Relaxed structures: Zn4SeS2Te

A uniaxial stress strained Zn4SeS2Te along [100]. Positive strain is tensile. Indices refer to the conventional cell of the ordered crystal (Cm). The atoms and the rest of the lattice relaxed, so that the only stress is the imposed one.

Zn4SeS2Te (Cm), relaxed in HSE06:
{"group": "Cm", "cell": {"a": 14.883, "b": 4.013, "c": 6.939, "beta": 117.76}, "sites": [["S", "2a", 0.058, 0.5, 0.2256], ["S", "2a", 0.0656, 0, 0.7326], ["Se", "2a", 0.3136, 0.5, 0.1482], ["Te", "2a", 0.3145, 0, 0.6454], ["Zn", "2a", 0.0049, 0, 0.3411], ["Zn", "2a", 0.0132, 0.5, 0.8442], ["Zn", "2a", 0.2358, 0.5, 0.3899], ["Zn", "2a", 0.2445, 0, 0.9229]]}

Zn4SeS2Te (Cm), relaxed in r2SCAN+D4:
{"group": "Cm", "cell": {"a": 14.746, "b": 3.973, "c": 6.864, "beta": 117.71}, "sites": [["S", "2a", 0.0576, 0.5, 0.2257], ["S", "2a", 0.066, 0, 0.7332], ["Se", "2a", 0.3139, 0.5, 0.1485], ["Te", "2a", 0.3147, 0, 0.645], ["Zn", "2a", 0.0048, 0, 0.3416], ["Zn", "2a", 0.0135, 0.5, 0.8443], ["Zn", "2a", 0.235, 0.5, 0.3889], ["Zn", "2a", 0.2446, 0, 0.9228]]}

Zn4SeS2Te (Cm), +1.2% uniaxial strain along [100], relaxed in HSE06:
{"group": "Cm", "cell": {"a": 14.872, "b": 4.002, "c": 6.947, "beta": 116.96}, "sites": [["S", "2a", 0.0585, 0.5, 0.8912], ["S", "2a", 0.0658, 0, 0.3991], ["Se", "2a", 0.3138, 0.5, 0.4775], ["Te", "2a", 0.3147, 0, 0.9818], ["Zn", "2a", 0.0047, 0, 0.6698], ["Zn", "2a", 0.0128, 0.5, 0.1829], ["Zn", "2a", 0.2356, 0.5, 0.0819], ["Zn", "2a", 0.2441, 0, 0.5659]]}

Zn4SeS2Te (Cm), +1.2% uniaxial strain along [100], relaxed in PBEsol:
{"group": "Cm", "cell": {"a": 14.688, "b": 3.95, "c": 6.852, "beta": 116.88}, "sites": [["S", "2a", 0.058, 0.5, 0.8904], ["S", "2a", 0.0661, 0, 0.3992], ["Se", "2a", 0.3142, 0.5, 0.4777], ["Te", "2a", 0.315, 0, 0.9827], ["Zn", "2a", 0.0048, 0, 0.6693], ["Zn", "2a", 0.0131, 0.5, 0.1833], ["Zn", "2a", 0.2347, 0.5, 0.0814], ["Zn", "2a", 0.2441, 0, 0.5661]]}

Zn4SeS2Te (Cm), +1.2% uniaxial strain along [100], relaxed in r2SCAN:
{"group": "Cm", "cell": {"a": 14.787, "b": 3.978, "c": 6.902, "beta": 116.91}, "sites": [["S", "2a", 0.0584, 0.5, 0.8909], ["S", "2a", 0.0661, 0, 0.3992], ["Se", "2a", 0.3139, 0.5, 0.4775], ["Te", "2a", 0.3148, 0, 0.9822], ["Zn", "2a", 0.0046, 0, 0.6693], ["Zn", "2a", 0.0128, 0.5, 0.183], ["Zn", "2a", 0.2352, 0.5, 0.0817], ["Zn", "2a", 0.2442, 0, 0.5661]]}

Zn4SeS2Te (Cm), +1.2% uniaxial strain along [100], relaxed in r2SCAN+D4:
{"group": "Cm", "cell": {"a": 14.728, "b": 3.962, "c": 6.872, "beta": 116.88}, "sites": [["S", "2a", 0.0582, 0.5, 0.8905], ["S", "2a", 0.0662, 0, 0.3992], ["Se", "2a", 0.3141, 0.5, 0.4776], ["Te", "2a", 0.3149, 0, 0.9825], ["Zn", "2a", 0.0046, 0, 0.6692], ["Zn", "2a", 0.013, 0.5, 0.1832], ["Zn", "2a", 0.2349, 0.5, 0.0816], ["Zn", "2a", 0.2442, 0, 0.5662]]}

Zn4SeS2Te (Cm), +2.4% uniaxial strain along [100], relaxed in HSE06:
{"group": "Cm", "cell": {"a": 14.856, "b": 3.992, "c": 6.953, "beta": 116.1}, "sites": [["S", "2a", 0.059, 0.5, 0.8919], ["S", "2a", 0.066, 0, 0.3994], ["Se", "2a", 0.3141, 0.5, 0.4762], ["Te", "2a", 0.3149, 0, 0.9803], ["Zn", "2a", 0.0046, 0, 0.6707], ["Zn", "2a", 0.0123, 0.5, 0.1833], ["Zn", "2a", 0.2354, 0.5, 0.0823], ["Zn", "2a", 0.2438, 0, 0.5658]]}

Zn4SeS2Te (Cm), +2.4% uniaxial strain along [100], relaxed in PBEsol:
{"group": "Cm", "cell": {"a": 14.667, "b": 3.94, "c": 6.86, "beta": 116.01}, "sites": [["S", "2a", 0.0585, 0.5, 0.8912], ["S", "2a", 0.0663, 0, 0.3996], ["Se", "2a", 0.3144, 0.5, 0.4762], ["Te", "2a", 0.3153, 0, 0.9809], ["Zn", "2a", 0.0046, 0, 0.6705], ["Zn", "2a", 0.0126, 0.5, 0.1839], ["Zn", "2a", 0.2346, 0.5, 0.0818], ["Zn", "2a", 0.2437, 0, 0.5659]]}

Zn4SeS2Te (Cm), +2.4% uniaxial strain along [100], relaxed in r2SCAN:
{"group": "Cm", "cell": {"a": 14.768, "b": 3.968, "c": 6.908, "beta": 116.05}, "sites": [["S", "2a", 0.4337, 0.5, 0.6006], ["S", "2a", 0.4411, 0, 0.1085], ["Se", "2a", 0.1858, 0, 0.5237], ["Te", "2a", 0.185, 0.5, 0.0193], ["Zn", "2a", 0.2562, 0.5, 0.4339], ["Zn", "2a", 0.265, 0, 0.9178], ["Zn", "2a", 0.4876, 0, 0.8166], ["Zn", "2a", 0.4955, 0.5, 0.3297]]}

Zn4SeS2Te (Cm), +2.4% uniaxial strain along [100], relaxed in r2SCAN+D4:
{"group": "Cm", "cell": {"a": 14.707, "b": 3.952, "c": 6.879, "beta": 116.02}, "sites": [["S", "2a", 0.4336, 0.5, 0.6005], ["S", "2a", 0.4413, 0, 0.1088], ["Se", "2a", 0.1856, 0, 0.5237], ["Te", "2a", 0.1849, 0.5, 0.0191], ["Zn", "2a", 0.2562, 0.5, 0.4338], ["Zn", "2a", 0.2653, 0, 0.9179], ["Zn", "2a", 0.4875, 0, 0.8163], ["Zn", "2a", 0.4956, 0.5, 0.3298]]}

Zn4SeS2Te (Cm), +3.6% uniaxial strain along [100], relaxed in HSE06:
{"group": "Cm", "cell": {"a": 14.843, "b": 3.983, "c": 6.958, "beta": 115.25}, "sites": [["S", "2a", 0.0594, 0.5, 0.8925], ["S", "2a", 0.0661, 0, 0.3996], ["Se", "2a", 0.3143, 0.5, 0.4752], ["Te", "2a", 0.3152, 0, 0.979], ["Zn", "2a", 0.0045, 0, 0.6716], ["Zn", "2a", 0.0118, 0.5, 0.1836], ["Zn", "2a", 0.2353, 0.5, 0.0828], ["Zn", "2a", 0.2434, 0, 0.5658]]}

Zn4SeS2Te (Cm), +3.6% uniaxial strain along [100], relaxed in PBEsol:
{"group": "Cm", "cell": {"a": 14.647, "b": 3.931, "c": 6.865, "beta": 115.13}, "sites": [["S", "2a", 0.4336, 0.5, 0.6003], ["S", "2a", 0.441, 0, 0.1082], ["Se", "2a", 0.1853, 0, 0.5249], ["Te", "2a", 0.1845, 0.5, 0.0205], ["Zn", "2a", 0.2567, 0.5, 0.4341], ["Zn", "2a", 0.2656, 0, 0.9177], ["Zn", "2a", 0.4878, 0, 0.8157], ["Zn", "2a", 0.4956, 0.5, 0.3286]]}

Zn4SeS2Te (Cm), +3.6% uniaxial strain along [100], relaxed in r2SCAN:
{"group": "Cm", "cell": {"a": 14.751, "b": 3.96, "c": 6.914, "beta": 115.18}, "sites": [["S", "2a", 0.0594, 0.5, 0.892], ["S", "2a", 0.0664, 0, 0.3995], ["Se", "2a", 0.3144, 0.5, 0.4753], ["Te", "2a", 0.3152, 0, 0.9795], ["Zn", "2a", 0.0043, 0, 0.6711], ["Zn", "2a", 0.0119, 0.5, 0.1837], ["Zn", "2a", 0.2349, 0.5, 0.0828], ["Zn", "2a", 0.2435, 0, 0.5662]]}

Zn4SeS2Te (Cm), +3.6% uniaxial strain along [100], relaxed in r2SCAN+D4:
{"group": "Cm", "cell": {"a": 14.689, "b": 3.943, "c": 6.885, "beta": 115.15}, "sites": [["S", "2a", 0.0592, 0.5, 0.8917], ["S", "2a", 0.0665, 0, 0.3996], ["Se", "2a", 0.3146, 0.5, 0.4752], ["Te", "2a", 0.3154, 0, 0.9796], ["Zn", "2a", 0.0043, 0, 0.671], ["Zn", "2a", 0.012, 0.5, 0.184], ["Zn", "2a", 0.2346, 0.5, 0.0827], ["Zn", "2a", 0.2435, 0, 0.5663]]}

Zn4SeS2Te (Cm), +3.6% uniaxial strain along [100], other dimensions held, relaxed in HSE06:
{"group": "Cm", "cell": {"a": 15.064, "b": 4.013, "c": 6.994, "beta": 116.01}, "sites": [["S", "2a", 0.4338, 0.5, 0.6003], ["S", "2a", 0.4403, 0, 0.107], ["Se", "2a", 0.1862, 0, 0.5237], ["Te", "2a", 0.185, 0.5, 0.0196], ["Zn", "2a", 0.2566, 0.5, 0.4346], ["Zn", "2a", 0.2643, 0, 0.9178], ["Zn", "2a", 0.4883, 0, 0.8176], ["Zn", "2a", 0.4955, 0.5, 0.3294]]}

Zn4SeS2Te (Cm), +3.6% uniaxial strain along [100], other dimensions held, relaxed in PBEsol:
{"group": "Cm", "cell": {"a": 14.884, "b": 3.961, "c": 6.899, "beta": 115.95}, "sites": [["S", "2a", 0.0594, 0.5, 0.8925], ["S", "2a", 0.0665, 0, 0.3999], ["Se", "2a", 0.3142, 0.5, 0.4764], ["Te", "2a", 0.3154, 0, 0.9811], ["Zn", "2a", 0.0044, 0, 0.6702], ["Zn", "2a", 0.012, 0.5, 0.1829], ["Zn", "2a", 0.2348, 0.5, 0.0815], ["Zn", "2a", 0.2433, 0, 0.5655]]}

Zn4SeS2Te (Cm), +3.6% uniaxial strain along [100], other dimensions held, relaxed in r2SCAN:
{"group": "Cm", "cell": {"a": 14.982, "b": 3.99, "c": 6.948, "beta": 115.97}, "sites": [["S", "2a", 0.4335, 0.5, 0.6002], ["S", "2a", 0.4403, 0, 0.1073], ["Se", "2a", 0.186, 0, 0.5236], ["Te", "2a", 0.1849, 0.5, 0.0191], ["Zn", "2a", 0.2566, 0.5, 0.4344], ["Zn", "2a", 0.2647, 0, 0.918], ["Zn", "2a", 0.4882, 0, 0.8176], ["Zn", "2a", 0.4957, 0.5, 0.3298]]}

Zn4SeS2Te (Cm), +3.6% uniaxial strain along [100], other dimensions held, relaxed in r2SCAN+D4:
{"group": "Cm", "cell": {"a": 14.924, "b": 3.973, "c": 6.919, "beta": 115.95}, "sites": [["S", "2a", 0.0595, 0.5, 0.8924], ["S", "2a", 0.0666, 0, 0.3999], ["Se", "2a", 0.3142, 0.5, 0.4765], ["Te", "2a", 0.3153, 0, 0.9811], ["Zn", "2a", 0.0042, 0, 0.67], ["Zn", "2a", 0.0119, 0.5, 0.1827], ["Zn", "2a", 0.2349, 0.5, 0.0818], ["Zn", "2a", 0.2434, 0, 0.5657]]}
